Relaxed structures: IrCoSi2

Films of IrCoSi2 with (001) faces were cut to different thicknesses. Each has the bulk's composition, and bare surfaces. The in-plane lattice was held at the bulk's, and all atoms relaxed.

The (001) surface of IrCoSi2 (P21), 4.6 Å film, relaxed in PBEsol (VASP):
8
Lattice="4.5943 0 0 0 4.5619 0 0 0 16.1602" pbc="T T F"
Ir 3.023 1.827 6.651
Si 3.854 4.083 6.666
Si 0.745 1.85 7.261
Co 1.567 4.167 7.405
Co 3.864 0.404 8.755
Si 3.042 2.721 8.899
Si 1.557 0.488 9.494
Ir 0.726 2.744 9.509

The (001) surface of IrCoSi2 (P21), 9.2 Å film, relaxed in PBEsol (VASP):
16
Lattice="4.5943 0 0 0 4.5619 0 0 0 20.739" pbc="T T F"
Ir 3.027 1.828 6.622
Si 3.868 4.099 6.661
Si 0.744 1.854 7.269
Co 1.563 4.145 7.438
Co 3.889 0.421 8.815
Si 3.018 2.781 8.778
Si 1.595 0.422 9.559
Ir 0.674 2.753 9.648
Ir 2.971 1.822 11.091
Si 3.892 4.154 11.18
Co 1.592 4.154 11.924
Si 0.721 1.795 11.961
Co 3.86 0.431 13.301
Si 3.041 2.721 13.47
Si 1.57 0.476 14.078
Ir 0.73 2.747 14.117

The (001) surface of IrCoSi2 (P21), 13.7 Å film, relaxed in PBEsol (VASP):
24
Lattice="4.5943 0 0 0 4.5619 0 0 0 25.3178" pbc="T T F"
Ir 3.025 1.827 6.621
Si 3.857 4.097 6.65
Si 0.743 1.846 7.278
Co 1.559 4.134 7.438
Co 3.888 0.419 8.801
Si 3.022 2.782 8.777
Si 1.594 0.427 9.551
Ir 0.676 2.761 9.659
Ir 2.982 1.809 11.086
Si 3.907 4.166 11.175
Si 0.726 1.798 11.977
Co 1.587 4.147 11.961
Si 3.023 2.782 13.341
Co 3.884 0.433 13.357
Si 1.61 0.414 14.142
Ir 0.685 2.772 14.231
Ir 2.973 1.819 15.658
Si 3.891 4.153 15.767
Si 0.725 1.798 16.541
Co 1.591 4.161 16.517
Co 3.856 0.446 17.879
Si 3.04 2.734 18.04
Si 1.56 0.483 18.668
Ir 0.728 2.753 18.696
